Relaxed structures: Hf2Si

A uniaxial stress strained Hf2Si along [110]. Positive strain is tensile. The atoms and the rest of the lattice relaxed, so that the only stress is the imposed one.

Hf2Si (I4/mcm), relaxed in AM05 (VASP):
{"group": "I4/mcm", "cell": {"a": 6.503, "c": 5.135}, "sites": [["Hf", "8h", 0.1568, 0.3432, 0.5], ["Si", "4a", 0, 0, 0.25]]}

Hf2Si (I4/mcm), relaxed in TM (VASP):
{"group": "I4/mcm", "cell": {"a": 6.519, "c": 5.141}, "sites": [["Hf", "8h", 0.1569, 0.3431, 0.5], ["Si", "4a", 0, 0, 0.25]]}

Hf2Si (I4/mcm), relaxed in M06-SX (VASP):
{"group": "I4/mcm", "cell": {"a": 6.562, "c": 5.159}, "sites": [["Hf", "8h", 0.1561, 0.3439, 0.5], ["Si", "4a", 0, 0, 0.25]]}

Hf2Si (I4/mcm), relaxed in rev-vdW-DF2 (CP2K):
{"group": "I4/mcm", "cell": {"a": 6.558, "c": 5.183}, "sites": [["Hf", "8h", 0.157, 0.343, 0.5], ["Si", "4a", 0, 0, 0.25]]}

Hf2Si (I4/mcm), -2% uniaxial strain along [110], relaxed in r2SCAN (our DFT code):
{"group": "Fmmm", "cell": {"a": 5.19, "b": 9.091, "c": 9.324}, "sites": [["Hf", "8h", 0, 0.158, 0.5], ["Hf", "8i", 0, 0, 0.1553], ["Si", "8f", 0.25, 0.25, 0.25]]}

Hf2Si (I4/mcm), -2% uniaxial strain along [110], relaxed in PBEsol (our DFT code):
{"group": "Fmmm", "cell": {"a": 5.166, "b": 9.024, "c": 9.256}, "sites": [["Hf", "8h", 0, 0.1582, 0.5], ["Hf", "8i", 0, 0, 0.1555], ["Si", "8f", 0.25, 0.25, 0.25]]}

Hf2Si (I4/mcm), -2% uniaxial strain along [110], relaxed in AM05 (VASP):
{"group": "Fmmm", "cell": {"a": 5.158, "b": 9.013, "c": 9.243}, "sites": [["Hf", "8h", 0, 0.1582, 0.5], ["Hf", "8i", 0, 0, 0.1555], ["Si", "8f", 0.25, 0.25, 0.25]]}

Hf2Si (I4/mcm), -2% uniaxial strain along [110], relaxed in r2SCAN+SOC (our DFT code):
{"group": "Fmmm", "cell": {"a": 5.186, "b": 9.084, "c": 9.316}, "sites": [["Hf", "8h", 0, 0.158, 0.5], ["Hf", "8i", 0, 0, 0.1553], ["Si", "8f", 0.25, 0.25, 0.25]]}

Hf2Si (I4/mcm), -1% uniaxial strain along [110], relaxed in r2SCAN (our DFT code):
{"group": "Fmmm", "cell": {"a": 5.179, "b": 9.184, "c": 9.3}, "sites": [["Hf", "8h", 0, 0.1573, 0.5], ["Hf", "8i", 0, 0, 0.1559], ["Si", "8f", 0.25, 0.25, 0.25]]}

Hf2Si (I4/mcm), -1% uniaxial strain along [110], relaxed in PBEsol (our DFT code):
{"group": "Fmmm", "cell": {"a": 5.154, "b": 9.116, "c": 9.232}, "sites": [["Hf", "8h", 0, 0.1575, 0.5], ["Hf", "8i", 0, 0, 0.1561], ["Si", "8f", 0.25, 0.25, 0.25]]}

Hf2Si (I4/mcm), -1% uniaxial strain along [110], relaxed in AM05 (VASP):
{"group": "Fmmm", "cell": {"a": 5.146, "b": 9.105, "c": 9.22}, "sites": [["Hf", "8h", 0, 0.1575, 0.5], ["Hf", "8i", 0, 0, 0.1561], ["Si", "8f", 0.25, 0.25, 0.25]]}

Hf2Si (I4/mcm), -1% uniaxial strain along [110], relaxed in r2SCAN+SOC (our DFT code):
{"group": "Fmmm", "cell": {"a": 5.175, "b": 9.176, "c": 9.292}, "sites": [["Hf", "8h", 0, 0.1573, 0.5], ["Hf", "8i", 0, 0, 0.1559], ["Si", "8f", 0.25, 0.25, 0.25]]}

Hf2Si (I4/mcm), -1% uniaxial strain along [110], relaxed in TM (VASP):
{"group": "Fmmm", "cell": {"a": 5.153, "b": 9.128, "c": 9.242}, "sites": [["Hf", "8h", 0, 0.1576, 0.5], ["Hf", "8i", 0, 0, 0.1563], ["Si", "8f", 0.25, 0.25, 0.25]]}

Hf2Si (I4/mcm), -1% uniaxial strain along [110], relaxed in HSE06 (our DFT code):
{"group": "Fmmm", "cell": {"a": 5.186, "b": 9.216, "c": 9.328}, "sites": [["Hf", "8h", 0, 0.1571, 0.5], ["Hf", "8i", 0, 0, 0.1559], ["Si", "8f", 0.25, 0.25, 0.25]]}

Hf2Si (I4/mcm), +1% uniaxial strain along [110], relaxed in r2SCAN (our DFT code):
{"group": "Fmmm", "cell": {"a": 5.159, "b": 9.253, "c": 9.369}, "sites": [["Hf", "8h", 0, 0.1572, 0], ["Hf", "8i", 0, 0, 0.3442], ["Si", "8f", 0.25, 0.25, 0.25]]}

Hf2Si (I4/mcm), +1% uniaxial strain along [110], relaxed in PBEsol (our DFT code):
{"group": "Fmmm", "cell": {"a": 5.133, "b": 9.184, "c": 9.3}, "sites": [["Hf", "8h", 0, 0.1574, 0], ["Hf", "8i", 0, 0, 0.344], ["Si", "8f", 0.25, 0.25, 0.25]]}

Hf2Si (I4/mcm), +1% uniaxial strain along [110], relaxed in AM05 (VASP):
{"group": "Fmmm", "cell": {"a": 5.124, "b": 9.174, "c": 9.289}, "sites": [["Hf", "8h", 0, 0.1574, 0], ["Hf", "8i", 0, 0, 0.344], ["Si", "8f", 0.25, 0.25, 0.25]]}

Hf2Si (I4/mcm), +1% uniaxial strain along [110], relaxed in r2SCAN+SOC (our DFT code):
{"group": "Fmmm", "cell": {"a": 5.155, "b": 9.246, "c": 9.362}, "sites": [["Hf", "8h", 0, 0.1572, 0], ["Hf", "8i", 0, 0, 0.3442], ["Si", "8f", 0.25, 0.25, 0.25]]}

Hf2Si (I4/mcm), +1% uniaxial strain along [110], relaxed in TM (VASP):
{"group": "Fmmm", "cell": {"a": 5.131, "b": 9.197, "c": 9.312}, "sites": [["Hf", "8h", 0, 0.1575, 0], ["Hf", "8i", 0, 0, 0.3438], ["Si", "8f", 0.25, 0.25, 0.25]]}

Hf2Si (I4/mcm), +1% uniaxial strain along [110], relaxed in HSE06 (our DFT code):
{"group": "Fmmm", "cell": {"a": 5.161, "b": 9.289, "c": 9.402}, "sites": [["Hf", "8h", 0, 0.1569, 0], ["Hf", "8i", 0, 0, 0.3443], ["Si", "8f", 0.25, 0.25, 0.25]]}

Hf2Si (I4/mcm), +2% uniaxial strain along [110], relaxed in r2SCAN (our DFT code):
{"group": "Fmmm", "cell": {"a": 5.15, "b": 9.231, "c": 9.462}, "sites": [["Hf", "8h", 0, 0.1579, 0], ["Hf", "8i", 0, 0, 0.3449], ["Si", "8f", 0.25, 0.25, 0.25]]}

Hf2Si (I4/mcm), +2% uniaxial strain along [110], relaxed in PBEsol (our DFT code):
{"group": "Fmmm", "cell": {"a": 5.123, "b": 9.162, "c": 9.392}, "sites": [["Hf", "8h", 0, 0.158, 0], ["Hf", "8i", 0, 0, 0.3448], ["Si", "8f", 0.25, 0.25, 0.25]]}

Hf2Si (I4/mcm), +2% uniaxial strain along [110], relaxed in AM05 (VASP):
{"group": "Fmmm", "cell": {"a": 5.115, "b": 9.152, "c": 9.381}, "sites": [["Hf", "8h", 0, 0.1581, 0], ["Hf", "8i", 0, 0, 0.3447], ["Si", "8f", 0.25, 0.25, 0.25]]}

Hf2Si (I4/mcm), +2% uniaxial strain along [110], relaxed in r2SCAN+SOC (our DFT code):
{"group": "Fmmm", "cell": {"a": 5.146, "b": 9.223, "c": 9.454}, "sites": [["Hf", "8h", 0, 0.1579, 0], ["Hf", "8i", 0, 0, 0.3449], ["Si", "8f", 0.25, 0.25, 0.25]]}

Hf2Si (I4/mcm), +2% uniaxial strain along [110], relaxed in rev-vdW-DF2 (CP2K):
{"group": "Fmmm", "cell": {"a": 5.162, "b": 9.227, "c": 9.46}, "sites": [["Hf", "8h", 0, 0.158, 0], ["Hf", "8i", 0, 0, 0.3449], ["Si", "8f", 0.25, 0.25, 0.25]]}

Hf2Si (I4/mcm), +2% uniaxial strain along [110], other dimensions held, relaxed in r2SCAN (our DFT code):
{"group": "Fmmm", "cell": {"a": 5.169, "b": 9.276, "c": 9.462}, "sites": [["Hf", "8h", 0, 0.1576, 0], ["Hf", "8i", 0, 0, 0.3446], ["Si", "8f", 0.25, 0.25, 0.25]]}

Hf2Si (I4/mcm), +2% uniaxial strain along [110], other dimensions held, relaxed in PBEsol (our DFT code):
{"group": "Fmmm", "cell": {"a": 5.143, "b": 9.208, "c": 9.392}, "sites": [["Hf", "8h", 0, 0.1578, 0], ["Hf", "8i", 0, 0, 0.3445], ["Si", "8f", 0.25, 0.25, 0.25]]}

Hf2Si (I4/mcm), +2% uniaxial strain along [110], other dimensions held, relaxed in AM05 (VASP):
{"group": "Fmmm", "cell": {"a": 5.135, "b": 9.197, "c": 9.381}, "sites": [["Hf", "8h", 0, 0.1579, 0], ["Hf", "8i", 0, 0, 0.3444], ["Si", "8f", 0.25, 0.25, 0.25]]}

Hf2Si (I4/mcm), +2% uniaxial strain along [110], other dimensions held, relaxed in r2SCAN+SOC (our DFT code):
{"group": "Fmmm", "cell": {"a": 5.164, "b": 9.269, "c": 9.454}, "sites": [["Hf", "8h", 0, 0.1577, 0], ["Hf", "8i", 0, 0, 0.3446], ["Si", "8f", 0.25, 0.25, 0.25]]}

Hf2Si (I4/mcm), +2% uniaxial strain along [110], other dimensions held, relaxed in TM (VASP):
{"group": "Fmmm", "cell": {"a": 5.141, "b": 9.22, "c": 9.404}, "sites": [["Hf", "8h", 0, 0.158, 0], ["Hf", "8i", 0, 0, 0.3443], ["Si", "8f", 0.25, 0.25, 0.25]]}

Hf2Si (I4/mcm), +2% uniaxial strain along [110], other dimensions held, relaxed in HSE06 (our DFT code):
{"group": "Fmmm", "cell": {"a": 5.173, "b": 9.309, "c": 9.495}, "sites": [["Hf", "8h", 0, 0.1572, 0], ["Hf", "8i", 0, 0, 0.3448], ["Si", "8f", 0.25, 0.25, 0.25]]}
